Tetragonal Pd2Au2Sn from first principles

This crystal was derived from Pd2Au2Al (I4/mmm) by replacing Al by Sn.

Method
Structure relaxed by r2SCAN in our DFT code. Relaxed separately: PBEsol (our DFT code).

Computing times, on virtual CPUs of a shared Intel Xeon server
Method | k-points | One run
r2SCAN (our DFT code) | 13×13×13 | 2.3 min on 1 CPU
PBEsol (our DFT code) | 13×13×13 | 1.8 min on 1 CPU
r2SCAN+SOC (our DFT code) | 13×13×13 | 2.4 min on 4 CPUs
HSE06 (our DFT code) | 11×11×11 | 2.6 min on 16 CPUs
PBEsol+DMFT (w2dynamics) | 10×10×10 | not given
One run is the wall time to compute the 5-atom cell from scratch, at fixed geometry with those k-points, plus any analysis of its bands, orbitals and charges, which differs between methods. DMFT's k-points and times are for primitive cells, which can have fewer atoms, and one run covers its bands and all the iterations of its loop.

The cell's proportions changed by 37% as it relaxed. The plasma energy is the unscreened one, from the bands' slopes on the Fermi surface, which was sampled on a fine grid of its own, and not on the k-mesh. It is not the plasmon's energy, which is shifted by transitions between bands. Among metals that have been measured, Drude fits to optical data mostly come within 10% of such values for simple and noble metals. They are up to about 40% lower for transition metals and their compounds, and lower still for strongly correlated ones. The mean over directions is a root mean square. Spin-orbit coupling can matter with Au: in tests on metals with 5d elements, it lowered the plasma energy by 5% typically and 17% at most. The product ρλ of resistivity and mean free path follows from the Fermi surface alone, which was sampled on a fine grid of its own, and not on the k-mesh. It assumes one mean free path λ for all electrons, and gives neither ρ nor λ by itself. The smaller it is, the less resistivity a thin film's or wire's surfaces add. As a guide to real films it is rough: among metals that have been measured, fits to resistivity against thickness match it for some, and are larger for most, at times tenfold. The mean over directions is a harmonic one, and can be far from the value in any one direction: here the values in the basal plane and along c differ by a factor of up to 1.8. Spin-orbit coupling can matter with Au: in tests on W and Pt, it raised ρλ by 10 to 25%.

Properties
Property | Method and value
Formation energy (eV/atom) | r2SCAN gives −0.264, PBEsol gives −0.287
Volume per atom (Å³) | r2SCAN gives 17.09, PBEsol gives 16.67
Drude plasma energy (mean over directions), in eV | r2SCAN gives 6.36, PBEsol gives 6.36
Resistivity times mean free path, ρλ (mean over directions), in 10⁻¹⁶ Ω m² | r2SCAN gives 11.2, PBEsol gives 10.6

It has no band gap in r2SCAN. It has none in HSE06 either. Dynamical mean-field theory (PBEsol+DMFT in w2dynamics; U = 5.1 eV and J = 0.7 eV on Pd d) describes the paramagnet at 600 K. Such results depend on U and J. The paramagnet is a Fermi liquid. It has a mass enhancement of 1.0 and no large unscreened d moment.

Stability
At 0 K, PBEsol finds an imaginary vibration in a supercell of 320 atoms, which may only come from too few k-points, though PBEsol in the program VASP finds no imaginary vibration at the zone centre.

Structure
data_Pd2Au2Sn
_symmetry_space_group_name_H-M 'I4/mmm'
_symmetry_Int_Tables_number 139
_cell_length_a 3.359
_cell_length_b 3.359
_cell_length_c 15.147
_cell_angle_alpha 90
_cell_angle_beta 90
_cell_angle_gamma 90
loop_
_atom_site_label
_atom_site_fract_x
_atom_site_fract_y
_atom_site_fract_z
Sn1 0 0 0
Pd1 0 0 0.4052
Au1 0 0 0.2007